Relaxed structures: MgZnO2

In MgZnO2, a fraction x of the Zn atoms was replaced by Hg. Every composition used one cell of 12 atoms with 3 of these sites, and the atoms and the lattice relaxed.

MgHgO2 (C2), relaxed in PBEsol:
{"group": "C2", "cell": {"a": 4.814, "b": 4.816, "c": 4.977, "beta": 90.02}, "sites": [["Hg", "2b", 0, 0.4995, 0.5], ["Mg", "2a", 0, 0.0002, 0], ["O", "4c", 0.2499, 0.7502, 0.7963]]}
